Relaxed structures: Y2Rh2In

Films of Y2Rh2In with (010) faces were cut to different thicknesses. Each has the bulk's composition, and bare surfaces. Indices refer to the conventional cell of the ordered crystal (Immm). The in-plane lattice was held at the bulk's, and all atoms relaxed.

Y2Rh2In (Immm), relaxed in PBEsol:
{"group": "Immm", "cell": {"a": 4.373, "b": 5.819, "c": 8.13}, "sites": [["In", "2b", 0, 0.5, 0.5], ["Rh", "4g", 0, 0.2738, 0], ["Y", "4i", 0, 0, 0.2954]]}

Y2Rh2In (Immm), relaxed in r2SCAN+D3(BJ):
{"group": "Immm", "cell": {"a": 4.379, "b": 5.861, "c": 8.155}, "sites": [["In", "2b", 0, 0.5, 0.5], ["Rh", "4g", 0, 0.2734, 0], ["Y", "4i", 0, 0, 0.2956]]}

The (010) surface of Y2Rh2In (Immm), 5.8 Å film, relaxed in r2SCAN:
10
Lattice="4.3962 0.0002 0 -0.0004 8.2124 0 0 0 18.5382" pbc="T T F"
Rh 0 0 6.979
In 0 4.106 7.614
Y 2.198 1.668 7.757
Y 2.198 6.544 7.757
Rh 2.198 4.106 9.078
Rh 0 0 9.46
Y 0 2.438 10.781
Y 0 5.774 10.781
In 2.198 0 10.924
Rh 2.198 4.106 11.559

The (010) surface of Y2Rh2In (Immm), 5.8 Å film, relaxed in PBEsol:
10
Lattice="4.3728 0.0002 0 -0.0004 8.1309 0 0 0 18.5382" pbc="T T F"
Rh 0 0 6.999
In 0 4.065 7.599
Y 2.186 1.64 7.788
Y 2.186 6.491 7.788
Rh 2.186 4.066 9.068
Rh 0 0 9.47
Y 0 2.426 10.751
Y 0 5.705 10.751
In 2.186 0 10.939
Rh 2.186 4.066 11.539

The (010) surface of Y2Rh2In (Immm), 5.8 Å film, relaxed in r2SCAN+D3(BJ):
10
Lattice="4.3788 0.0002 0 -0.0004 8.1562 0 0 0 18.5382" pbc="T T F"
Rh 0 0 6.963
In 0 4.078 7.613
Y 2.189 1.659 7.754
Y 2.189 6.497 7.754
Rh 2.189 4.078 9.09
Rh 0 0 9.448
Y 0 2.419 10.785
Y 0 5.737 10.785
In 2.189 0 10.925
Rh 2.189 4.078 11.575

The (010) surface of Y2Rh2In (Immm), 8.7 Å film, relaxed in r2SCAN:
15
Lattice="4.3962 0.0002 0 -0.0004 8.2124 0 0 0 21.447" pbc="T T F"
Rh 0 0 6.73
Y 2.198 1.675 7.68
Y 2.198 6.537 7.68
In 0 4.106 7.777
Rh 0 0 9.202
Rh 2.198 4.106 9.327
In 2.198 0 10.724
Y 0 2.414 10.724
Y 0 5.799 10.724
Rh 2.198 4.106 12.12
Rh 0 0 12.245
In 0 4.106 13.67
Y 2.198 1.675 13.767
Y 2.198 6.537 13.767
Rh 0 0 14.717

The (010) surface of Y2Rh2In (Immm), 8.7 Å film, relaxed in PBEsol:
15
Lattice="4.3728 0.0002 0 -0.0004 8.1309 0 0 0 21.447" pbc="T T F"
Rh 0 0 6.762
Y 2.186 1.655 7.722
Y 2.186 6.476 7.722
In 0 4.065 7.792
Rh 0 0 9.218
Rh 2.186 4.066 9.349
In 2.186 0 10.724
Y 0 2.393 10.724
Y 0 5.737 10.724
Rh 2.186 4.066 12.098
Rh 0 0 12.229
Y 2.186 1.655 13.725
In 0 4.065 13.655
Y 2.186 6.476 13.725
Rh 0 0 14.685

The (010) surface of Y2Rh2In (Immm), 8.7 Å film, relaxed in r2SCAN+D3(BJ):
15
Lattice="4.3788 0.0002 0 -0.0004 8.1562 0 0 0 21.447" pbc="T T F"
Rh 0 0 6.729
Y 2.189 1.668 7.682
Y 2.189 6.489 7.682
In 0 4.078 7.77
Rh 0 0 9.203
Rh 2.189 4.078 9.333
In 2.189 0 10.724
Y 0 2.401 10.724
Y 0 5.755 10.724
Rh 2.189 4.078 12.114
Rh 0 0 12.244
In 0 4.078 13.677
Y 2.189 1.668 13.765
Y 2.189 6.489 13.765
Rh 0 0 14.718

The (010) surface of Y2Rh2In (Immm), 11.6 Å film, relaxed in r2SCAN:
20
Lattice="4.3962 0.0002 0 -0.0004 8.2124 0 0 0 24.3558" pbc="T T F"
Rh 0 0 6.804
Y 2.198 1.673 7.697
In 0 4.106 7.688
Y 2.198 6.539 7.697
Rh 2.198 4.106 9.217
Rh 0 0 9.276
Y 0 2.426 10.686
Y 0 5.786 10.686
In 2.198 0 10.78
Rh 2.198 4.106 11.931
Rh 0 0 12.425
In 0 4.106 13.576
Y 2.198 1.68 13.67
Y 2.198 6.532 13.67
Rh 0 0 15.139
Rh 2.198 4.106 15.08
In 2.198 0 16.668
Y 0 2.433 16.659
Y 0 5.78 16.659
Rh 2.198 4.106 17.552

The (010) surface of Y2Rh2In (Immm), 11.6 Å film, relaxed in PBEsol:
20
Lattice="4.3728 0.0002 0 -0.0004 8.1309 0 0 0 24.3558" pbc="T T F"
Rh 0 0 6.85
In 0 4.065 7.724
Y 2.186 1.65 7.756
Y 2.186 6.481 7.756
Rh 0 0 9.308
Rh 2.186 4.066 9.258
Y 0 2.402 10.702
Y 0 5.729 10.702
In 2.186 0 10.8
Rh 2.186 4.066 11.932
Rh 0 0 12.423
In 0 4.065 13.555
Y 2.186 1.663 13.654
Y 2.186 6.468 13.654
Rh 2.186 4.066 15.048
Rh 0 0 15.098
In 2.186 0 16.632
Y 0 2.415 16.599
Y 0 5.715 16.599
Rh 2.186 4.066 17.506

The (010) surface of Y2Rh2In (Immm), 11.6 Å film, relaxed in r2SCAN+D3(BJ):
20
Lattice="4.3788 0.0002 0 -0.0004 8.1562 0 0 0 24.3558" pbc="T T F"
Rh 0 0 6.802
Y 2.189 1.666 7.703
In 0 4.078 7.691
Y 2.189 6.491 7.703
Rh 2.189 4.078 9.235
Rh 0 0 9.276
Y 0 2.412 10.69
Y 0 5.744 10.69
In 2.189 0 10.779
Rh 2.189 4.078 11.941
Rh 0 0 12.415
In 0 4.078 13.577
Y 2.189 1.666 13.666
Y 2.189 6.49 13.666
Rh 0 0 15.121
Rh 2.189 4.078 15.08
In 2.189 0 16.665
Y 0 2.413 16.652
Y 0 5.744 16.652
Rh 2.189 4.078 17.554
